Relaxed structures: GaScAl2O6

Biaxial strain was applied to GaScAl2O6 in the (0001) plane. Positive strain is tensile. Indices refer to the conventional cell of the ordered crystal (R3). The atoms and the rest of the lattice relaxed, so that the only stress is the imposed one.

GaScAl2O6 (R3), -2% biaxial strain in the (0001) plane, relaxed in PBEsol (VASP):
{"group": "R3", "cell": {"a": 4.879, "c": 13.439}, "sites": [["Al", "3a", 0, 0, 0.1518], ["Al", "3a", 0, 0, 0.649], ["Ga", "3a", 0, 0, 0.8566], ["O", "9b", 0.0143, 0.6438, 0.9122], ["O", "9b", 0.0171, 0.3937, 0.4142], ["Sc", "3a", 0, 0, 0.3638]]}

GaScAl2O6 (R3), -1% biaxial strain in the (0001) plane, relaxed in PBEsol (VASP):
{"group": "R3", "cell": {"a": 4.929, "c": 13.34}, "sites": [["Al", "3a", 0, 0, 0.151], ["Al", "3a", 0, 0, 0.6487], ["Ga", "3a", 0, 0, 0.8572], ["O", "9b", 0.0148, 0.644, 0.9121], ["O", "9b", 0.0178, 0.3938, 0.414], ["Sc", "3a", 0, 0, 0.3646]]}

GaScAl2O6 (R3), +1% biaxial strain in the (0001) plane, relaxed in PBEsol (VASP):
{"group": "R3", "cell": {"a": 5.028, "c": 13.153}, "sites": [["Al", "3a", 0, 0, 0.3518], ["Al", "3a", 0, 0, 0.8505], ["Ga", "3a", 0, 0, 0.1415], ["O", "9b", 0.0382, 0.6891, 0.4213], ["O", "9b", 0.0604, 0.3525, 0.9195], ["Sc", "3a", 0, 0, 0.6338]]}

GaScAl2O6 (R3), +2% biaxial strain in the (0001) plane, relaxed in PBEsol (VASP):
{"group": "R3", "cell": {"a": 5.078, "c": 13.064}, "sites": [["Al", "3a", 0, 0, 0.1488], ["Al", "3a", 0, 0, 0.648], ["Ga", "3a", 0, 0, 0.859], ["O", "9b", 0.0161, 0.6443, 0.912], ["O", "9b", 0.0198, 0.3936, 0.4137], ["Sc", "3a", 0, 0, 0.367]]}

GaScAl2O6 (R3), +2% biaxial strain in the (0001) plane, other dimensions held, relaxed in PBEsol (VASP):
{"group": "R3", "cell": {"a": 5.078, "c": 13.246}, "sites": [["Al", "3a", 0, 0, 0.149], ["Al", "3a", 0, 0, 0.6481], ["Ga", "3a", 0, 0, 0.858], ["O", "9b", 0.0162, 0.645, 0.9123], ["O", "9b", 0.0199, 0.3928, 0.4142], ["Sc", "3a", 0, 0, 0.3654]]}
